Relaxed structures: CuInO2

In CuInO2, one In atom in 7 was replaced by Al, Zn or Ga. All runs used one cell of 28 atoms, in which the atoms and the lattice relaxed.

Al substituting for In in CuInO2 (R-3m), 1 in 7, relaxed in r2SCAN:
{"group": "R-3", "cell": {"a": 8.575, "c": 17.257}, "sites": [["Al", "3a", 0, 0, 0], ["Cu", "3b", 0, 0, 0.5], ["Cu", "18f", 0.0424, 0.2189, 0.1653], ["In", "18f", 0.0533, 0.2446, 0.666], ["O", "6c", 0, 0, 0.3949], ["O", "18f", 0.0408, 0.2109, 0.0589], ["O", "18f", 0.0508, 0.2386, 0.2714]]}

Al substituting for In in CuInO2 (R-3m), 1 in 7, relaxed in PBEsol:
{"group": "R-3", "cell": {"a": 8.578, "c": 17.205}, "sites": [["Al", "3b", 0, 0, 0.5], ["Cu", "3a", 0, 0, 0], ["Cu", "18f", 0.0421, 0.824, 0.6653], ["In", "18f", 0.0533, 0.8087, 0.1659], ["O", "6c", 0, 0, 0.1049], ["O", "18f", 0.0407, 0.83, 0.5592], ["O", "18f", 0.0509, 0.8124, 0.7712]]}

Zn substituting for In in CuInO2 (R-3m), 1 in 7, spin-polarized, relaxed in r2SCAN:
{"group": "R-3", "cell": {"a": 8.645, "c": 17.342}, "sites": [["Cu", "3a", 0, 0, 0], ["Cu", "18f", 0.0478, 0.8129, 0.6659], ["In", "18f", 0.0515, 0.8086, 0.1664], ["O", "6c", 0, 0, 0.105], ["O", "18f", 0.0463, 0.8127, 0.5615], ["O", "18f", 0.05, 0.8121, 0.771], ["Zn", "3b", 0, 0, 0.5]]}

Zn substituting for In in CuInO2 (R-3m), 1 in 7, spin-polarized, relaxed in PBEsol:
{"group": "R-3", "cell": {"a": 8.644, "c": 17.29}, "sites": [["Cu", "3a", 0, 0, 0], ["Cu", "18f", 0.0483, 0.8125, 0.6659], ["In", "18f", 0.0516, 0.8087, 0.1665], ["O", "6c", 0, 0, 0.1049], ["O", "18f", 0.0462, 0.8137, 0.5616], ["O", "18f", 0.0502, 0.812, 0.7708], ["Zn", "3b", 0, 0, 0.5]]}

Ga substituting for In in CuInO2 (R-3m), 1 in 7, relaxed in r2SCAN:
{"group": "R-3", "cell": {"a": 8.618, "c": 17.295}, "sites": [["Cu", "3b", 0, 0, 0.5], ["Cu", "18f", 0.0433, 0.2229, 0.1659], ["Ga", "3a", 0, 0, 0], ["In", "18f", 0.0519, 0.243, 0.6659], ["O", "6c", 0, 0, 0.3949], ["O", "18f", 0.0426, 0.2188, 0.0598], ["O", "18f", 0.0498, 0.2381, 0.2718]]}

Ga substituting for In in CuInO2 (R-3m), 1 in 7, relaxed in PBEsol:
{"group": "R-3", "cell": {"a": 8.622, "c": 17.241}, "sites": [["Cu", "3a", 0, 0, 0], ["Cu", "18f", 0.0428, 0.8209, 0.666], ["Ga", "3b", 0, 0, 0.5], ["In", "18f", 0.0518, 0.8089, 0.1658], ["O", "6c", 0, 0, 0.1048], ["O", "18f", 0.0424, 0.8237, 0.5601], ["O", "18f", 0.0498, 0.8119, 0.7716]]}
